GaAl2B3N6 (P3m1)

The starting structure is that of BN (P6_3/mmc), with 1/3 of the B replaced by Al and 1/6 of the B replaced by Ga in one ordered arrangement.

The geometry is from PBE+D3(BJ) (VASP, 520 eV cutoff) under symmetry constraints.

Computing times, on virtual CPUs of a shared server
Method | k-points | One run
PBE+D3(BJ) (VASP) | 13×13×2 | 3 min on 1 CPU
r2SCAN+rVV10 (VASP) | 13×13×2 | 11 min on 2 CPUs
One run is the wall time to compute the 12-atom cell from scratch, at fixed geometry with those k-points, plus any analysis of its bands, orbitals and charges, which differs between methods.

A machine-learned potential finds that this structure, once disturbed, distorts and gains at least 361 meV per atom.

Property | PBE+D3(BJ)
Formation energy (eV/atom) | −0.270
Volume per atom (Å³) | 9.91

It has no band gap in PBE+D3(BJ). Local-orbital LDA in the program CP2K disagrees on the formation energy, giving −0.546 eV/atom.

The crystal is trigonal (P3m1). Its primitive cell in extended XYZ format, in Å:
12
Lattice="2.7427 0 0 -1.3713 2.3752 0 0 0 18.2549" pbc="T T T"
B 0 0 10.53
B 0 0 7.266
B 0 0 17.039
N 1.371 0.792 1.354
N 0 1.583 3.756
N 1.371 0.792 7.356
N 0 1.583 10.506
N 1.371 0.792 13.545
N 0 1.583 16.961
Al 0 0 2.24
Al 0 0 14.115
Ga 0 0 4.862

Ga has 3 N at 1.93 Å; B has 3 N at 1.58 to 1.59 Å.